Relaxed structures: HfGeO4

In HfGeO4, one Ge atom in 4 was replaced by Ga or In. All runs used one cell of 24 atoms, in which the atoms and the lattice relaxed.

Ga substituting for Ge in HfGeO4 (Cmmm), 1 in 4, relaxed in LDA (VASP):
{"group": "Immm", "cell": {"a": 6.478, "b": 6.584, "c": 12.168}, "sites": [["Ga", "2b", 0, 0.5, 0.5], ["Ge", "2d", 0, 0.5, 0], ["Ge", "4j", 0, 0.5, 0.2495], ["Hf", "4i", 0, 0, 0.124], ["Hf", "4i", 0, 0, 0.3744], ["O", "4e", 0.2055, 0, 0], ["O", "4f", 0.2091, 0, 0.5], ["O", "8l", 0, 0.3115, 0.3665], ["O", "8l", 0, 0.3158, 0.1236], ["O", "8m", 0.2099, 0, 0.2501]]}

In substituting for Ge in HfGeO4 (Cmmm), 1 in 4, relaxed in LDA (VASP):
{"group": "Immm", "cell": {"a": 6.565, "b": 6.608, "c": 12.314}, "sites": [["Ge", "2d", 0, 0.5, 0], ["Ge", "4j", 0, 0.5, 0.2437], ["Hf", "4i", 0, 0, 0.1258], ["Hf", "4i", 0, 0, 0.3737], ["In", "2b", 0, 0.5, 0.5], ["O", "4e", 0.1921, 0, 0], ["O", "4f", 0.2062, 0, 0.5], ["O", "8l", 0, 0.3062, 0.3547], ["O", "8l", 0, 0.3164, 0.1212], ["O", "8m", 0.2101, 0, 0.2505]]}
